Computed properties of AuZnI3 (C2/m)

AuZnI3 was derived from InMnI3 (C2/m) by replacing Mn by Zn, then replacing In by Au.

r2SCAN+rVV10: meta-GGA DFT (VASP), gave the structure
G0W0@r2SCAN: many-body GW (VASP), at the r2SCAN+rVV10 geometry

Computing times, on virtual CPUs of a shared Intel Xeon server
Method | k-points | One run
r2SCAN+rVV10 (VASP) | 3×3×5 | 5.1 min on 8 CPUs
HSE06 (VASP) | 2×2×3 | 90 s on 12 CPUs
HSEsol (VASP) | 2×2×3 | 1.8 min on 12 CPUs
G0W0@r2SCAN (VASP) | 2×2×4 | 26 min on 16 CPUs
evGW0@r2SCAN (VASP) | 1×1×2 | 9.1 min on 8 CPUs
One run is the wall time to compute the 10-atom cell from scratch, at fixed geometry with those k-points, plus any analysis of its bands, orbitals and charges, which differs between methods.

The cell's proportions changed by 57% as it relaxed. A machine-learned potential finds that this structure, once disturbed, distorts and gains at least 13 meV per atom. The G0W0@r2SCAN gap is rough, as its basis and k-mesh aren't fully converged. Spin-orbit coupling is left out of the properties listed below, though the crystal holds I. The formation energy's elemental references include the I2 molecule. Optical values are for the mean permittivity over polarisations, from direct transitions, broadened by 0.1 eV or more, and lack excitons, local fields and phonons. They have a k-mesh of their own (4×4×8), which can leave them a few per cent off. For G0W0@r2SCAN they come from the transitions of r2SCAN+rVV10, all moved by the difference between the direct gaps, which can jump by a few tenths of an eV where that gap changes its k-point or its bands. The onset of absorption is not the band gap. In tests on known crystals, it was typically 23% too low in PBEsol and 8% too low in r2SCAN. A review of the runs doubts the band gap, onset of strong absorption (10 per μm), formation energy and volume per atom, as the cell's symmetry or starting geometry may have kept it from a lower structure.

The crystal is monoclinic (C2/m). Its primitive cell in POSCAR format:
AuZnI3
1.0
7.4775 -5.4008 1.207
7.4775 5.4008 1.207
0.9736 0 4.5463
Zn Au I
2 2 6
Direct
0.8066 0.1934 0
0.1934 0.8066 0
0.2841 0.2841 0.2315
0.7159 0.7159 0.7685
0.1092 0.1092 0.6469
0.8908 0.8908 0.3531
0.8101 0.4333 0.154
0.1899 0.5667 0.846
0.5667 0.1899 0.846
0.4333 0.8101 0.154

Band gap (eV): r2SCAN+rVV10 gives 1.20, G0W0@r2SCAN gives 2.24
Formation energy (eV/atom): r2SCAN+rVV10 gives −0.448
Volume per atom (Å³): r2SCAN+rVV10 gives 35.45
Onset of strong absorption (10 per μm), in eV: r2SCAN+rVV10 gives 2.10, G0W0@r2SCAN gives 2.91

In r2SCAN+rVV10 the gap is nearly direct; the valence edge is mainly I p and Au d; the conduction edge is mainly Au s, I s and Zn s. The self-consistent evGW0@r2SCAN in the program VASP gives a band gap of 2.15 eV. Rev-vdW-DF2 in the program VASP disagrees on the band gap, giving 0.61 eV. Rev-vdW-DF2 in the program Quantum ESPRESSO has no result, as its relaxation didn't settle in 14 steps.